Relaxed structures: GdCd3

In GdCd3, a fraction x of the Gd atoms was replaced by La. Every composition used one cell of 16 atoms with 4 of these sites, and the atoms and the lattice relaxed.

GdCd3 (P63/mmc), spin-polarized, relaxed in PBEsol:
{"group": "P6_3/mmc", "cell": {"a": 6.563, "c": 4.899}, "sites": [["Cd", "6h", 0.1603, 0.3205, 0.25], ["Gd", "2d", "1/3", "2/3", 0.75]]}

GdCd3 (P63/mmc), spin-polarized, relaxed in r2SCAN:
{"group": "P6_3/mmc", "cell": {"a": 6.645, "c": 4.95}, "sites": [["Cd", "6h", 0.1596, 0.3193, 0.75], ["Gd", "2c", "1/3", "2/3", 0.25]]}

LaGd3Cd12 (P-6m2), spin-polarized, relaxed in r2SCAN:
{"group": "P-6m2", "cell": {"a": 6.723, "c": 9.911}, "sites": [["Cd", "3j", 0.5085, 0.017, 0], ["Cd", "3k", 0.5054, 0.0107, 0.5], ["Cd", "6n", 0.353, 0.1765, 0.2546], ["Gd", "1b", 0, 0, 0.5], ["Gd", "2h", "1/3", "2/3", 0.2472], ["La", "1a", 0, 0, 0]]}

LaGdCd6 (P-6m2), spin-polarized, relaxed in PBEsol:
{"group": "P-6m2", "cell": {"a": 6.702, "c": 4.913}, "sites": [["Cd", "3j", 0.3576, 0.1788, 0], ["Cd", "3k", 0.5059, 0.0118, 0.5], ["Gd", "1c", "1/3", "2/3", 0], ["La", "1b", 0, 0, 0.5]]}

LaGdCd6 (P-6m2), spin-polarized, relaxed in r2SCAN:
{"group": "P-6m2", "cell": {"a": 6.799, "c": 4.961}, "sites": [["Cd", "3j", 0.1796, 0.3591, 0], ["Cd", "3k", 0.0135, 0.5068, 0.5], ["Gd", "1e", "2/3", "1/3", 0], ["La", "1b", 0, 0, 0.5]]}

La3GdCd12 (P-6m2), spin-polarized, relaxed in r2SCAN:
{"group": "P-6m2", "cell": {"a": 6.874, "c": 9.934}, "sites": [["Cd", "3j", 0.511, 0.022, 0], ["Cd", "3k", 0.5149, 0.0297, 0.5], ["Cd", "6n", 0.3533, 0.1767, 0.2451], ["Gd", "1a", 0, 0, 0], ["La", "1b", 0, 0, 0.5], ["La", "2h", "1/3", "2/3", 0.253]]}

LaCd3 (P63/mmc), relaxed in PBEsol:
{"group": "P6_3/mmc", "cell": {"a": 6.834, "c": 4.922}, "sites": [["Cd", "6h", 0.1545, 0.309, 0.25], ["La", "2d", "1/3", "2/3", 0.75]]}

LaCd3 (P63/mmc), relaxed in r2SCAN:
{"group": "P6_3/mmc", "cell": {"a": 6.949, "c": 4.969}, "sites": [["Cd", "6h", 0.1535, 0.3069, 0.25], ["La", "2d", "1/3", "2/3", 0.75]]}
